Crystal record: BaGa2HfO6 (I-42m)

BaGa2HfO6 was derived from BaAl2ZrO6 (I-42m; itself made from LaAlO3 by substitution) by replacing Zr by Sn, then replacing Sn by Hf, then replacing Al by Ga.

The geometry is from PBEsol (Quantum ESPRESSO, 50 Ry cutoff) under symmetry constraints. Single-point runs followed with the hybrid PBE0@PBE (GPAW) and SCAN (VASP). Values from the machine-learned potential SevenNet-0 follow a separate relaxation.

Computing times, on virtual CPUs of a shared server
Method | k-points | One run
PBEsol (Quantum ESPRESSO) | 8×8×8 | 2.5 min on 6 CPUs
SCAN (VASP) | 8×8×8 | not given
PBE0@PBE (GPAW) | 4×4×4 | not given
SevenNet-0 | n/a | under 1 s on 1 CPU
One run is the wall time to compute the 10-atom cell from scratch, at fixed geometry with those k-points, plus any analysis of its bands, orbitals and charges, which differs between methods.

A machine-learned potential finds that this structure, once disturbed, distorts and gains at least 156 meV per atom.

Band gap (eV): PBEsol gives 2.71, PBE0@PBE gives 5.07, SCAN gives 3.29
Formation energy (eV/atom): PBEsol gives −2.421, SevenNet-0 gives −2.355
Volume per atom (Å³): PBEsol gives 11.45, SevenNet-0 gives 11.95
Harmonic-mean electron mass (m_e): PBEsol gives 0.399
Harmonic-mean hole mass (m_e): PBEsol gives 1.02

In PBEsol the gap is direct; the valence edge is mainly O p; the conduction edge is mainly Ga s and O s.

At 0 K, SevenNet-0 finds it unstable, with imaginary vibration at the zone centre (down to 225i cm⁻¹).

The crystal is tetragonal (I-42m). Its primitive cell in extended XYZ format, in Å:
10
Lattice="-2.714 2.714 3.8844 2.714 -2.714 3.8844 2.714 2.714 -3.8844" pbc="T T T"
O 1.756 1.756 1.578
O 0.958 0.958 5.463
O 0.958 -0.958 2.306
O -0.958 0.958 2.306
O 0 2.714 0
O 2.714 0 0
Ga 0 2.714 1.942
Ga 2.714 0 1.942
Hf 0 0 3.884
Ba 0 0 0

Hf has 4 O at 2.08 Å.